Relaxed structures: Y2FeIrGa4

One point defect at a time was put into Y2FeIrGa4: Fe-on-Ga antisite (next to 1 Fe, 1 Ga and 2 Ir); Ir-on-Y antisite (next to 2 Fe, 10 Ga, 3 Ir and 2 Y). The perfect cell has 32 atoms. Its lattice was held, and the atoms relaxed.

A neutral Fe-on-Ga antisite (next to 1 Fe, 1 Ga and 2 Ir) in Y2FeIrGa4 (Amm2), 32-atom cell, spin-polarized, not the ground state, relaxed in r2SCAN:
32
Lattice="-6.6454 4.2304 0 6.6454 4.2304 0 0 0 -10.2692" pbc="T T T"
Y -3.317 4.23 -8.725
Y 3.334 4.23 -8.639
Ga -1.254 2.136 -8.165
Ga -1.254 6.325 -8.165
Ga 1.292 2.08 -7.997
Ga 1.292 6.381 -7.997
Fe -0.087 4.23 -7.358
Fe 6.551 4.23 -7.313
Ir -3.264 2.125 -6.466
Ir -3.264 6.336 -6.466
Fe -4.688 4.23 -6.032
Ga 2.014 4.23 -5.774
Ga -2.066 4.23 -5.692
Ga 4.631 4.23 -5.638
Y -0.009 2.135 -5.163
Y -0.009 6.325 -5.163
Y -3.331 2.122 -3.551
Y -3.331 6.338 -3.551
Ga -5.387 4.23 -3.156
Ga 1.28 4.23 -2.98
Ga -1.282 4.23 -2.91
Ga 5.353 4.23 -2.919
Fe 0.095 2.106 -2.218
Fe 0.095 6.355 -2.218
Ir -3.393 4.23 -1.359
Ir 3.302 4.23 -1.29
Ga -2 2.13 -0.672
Ga -2 6.331 -0.672
Ga 2.019 2.116 -0.557
Ga 2.019 6.345 -0.557
Y 0.022 4.23 -0.022
Y 6.637 4.23 -0.046

A neutral Fe-on-Ga antisite (next to 1 Fe, 1 Ga and 2 Ir) in Y2FeIrGa4 (Amm2), 32-atom cell, spin-polarized, not the ground state, relaxed in PBEsol:
32
Lattice="-6.5801 4.2 0 6.5801 4.2 0 0 0 -10.0942" pbc="T T T"
Y 0.016 4.2 -10.083
Y -3.276 4.2 -8.557
Y 3.296 4.2 -8.49
Ga -1.242 2.114 -7.937
Ga 1.261 2.081 -7.895
Ga -1.242 6.286 -7.937
Ga 1.261 6.319 -7.895
Fe -6.565 4.2 -7.176
Fe -0.009 4.2 -7.249
Ir -3.29 2.124 -6.326
Ir -3.29 6.275 -6.326
Fe -4.646 4.2 -5.962
Ga -1.994 4.2 -5.66
Ga 1.958 4.2 -5.69
Ga 4.594 4.2 -5.621
Y 0 2.098 -5.059
Y 0 6.302 -5.059
Y 3.277 2.094 -3.489
Y 3.277 6.306 -3.489
Ga -5.339 4.2 -3.03
Ga -1.251 4.2 -2.872
Ga 1.259 4.2 -2.902
Ga 5.309 4.2 -2.879
Fe 0.045 2.091 -2.201
Fe 0.045 6.309 -2.201
Ir -3.34 4.2 -1.332
Ir 3.279 4.2 -1.268
Ga -1.95 2.113 -0.679
Ga -1.95 6.287 -0.679
Ga 1.969 2.099 -0.598
Ga 1.969 6.301 -0.598
Y 6.572 4.2 -0.007

A neutral Ir-on-Y antisite (next to 2 Fe, 10 Ga, 3 Ir and 2 Y) in Y2FeIrGa4 (Amm2), 32-atom cell, spin-polarized, not the ground state, relaxed in r2SCAN:
{"group": "Cmm2", "cell": {"a": 8.461, "b": 13.291, "c": 10.269}, "sites": [["Fe", "4c", 0.25, 0.25, 0.7842], ["Fe", "4e", 0, 0.2734, 0.279], ["Ga", "4e", 0, 0.1027, 0.4035], ["Ga", "4e", 0, 0.1552, 0.723], ["Ga", "4e", 0, 0.3485, 0.7132], ["Ga", "4e", 0, 0.4043, 0.456], ["Ga", "8f", 0.2231, 0.1455, 0.2043], ["Ga", "8f", 0.2483, 0.4021, 0.9423], ["Ir", "2a", 0, 0, 0.1658], ["Ir", "2a", 0, 0, 0.8796], ["Ir", "2b", 0, 0.5, 0.8737], ["Ir", "4d", 0.2454, 0.5, 0.3714], ["Y", "2b", 0, 0.5, 0.1592], ["Y", "4c", 0.25, 0.25, 0.4931], ["Y", "4d", 0.2411, 0, 0.6552], ["Y", "4e", 0, 0.2472, 0.0003]]}

A neutral Ir-on-Y antisite (next to 2 Fe, 10 Ga, 3 Ir and 2 Y) in Y2FeIrGa4 (Amm2), 32-atom cell, spin-polarized, not the ground state, relaxed in PBEsol:
{"group": "Cmm2", "cell": {"a": 8.4, "b": 13.16, "c": 10.094}, "sites": [["Fe", "4c", 0.25, 0.25, 0.7847], ["Fe", "4e", 0, 0.2792, 0.2792], ["Ga", "4e", 0, 0.107, 0.4], ["Ga", "4e", 0, 0.1552, 0.7222], ["Ga", "4e", 0, 0.3468, 0.715], ["Ga", "4e", 0, 0.4041, 0.4556], ["Ga", "8f", 0.2218, 0.149, 0.2063], ["Ga", "8f", 0.2485, 0.3999, 0.9389], ["Ir", "2a", 0, 0, 0.16], ["Ir", "2a", 0, 0, 0.8793], ["Ir", "2b", 0, 0.5, 0.8757], ["Ir", "4d", 0.2482, 0.5, 0.3712], ["Y", "2b", 0, 0.5, 0.1626], ["Y", "4c", 0.25, 0.25, 0.4951], ["Y", "4d", 0.2427, 0, 0.6559], ["Y", "4e", 0, 0.2472, 0.0029]]}
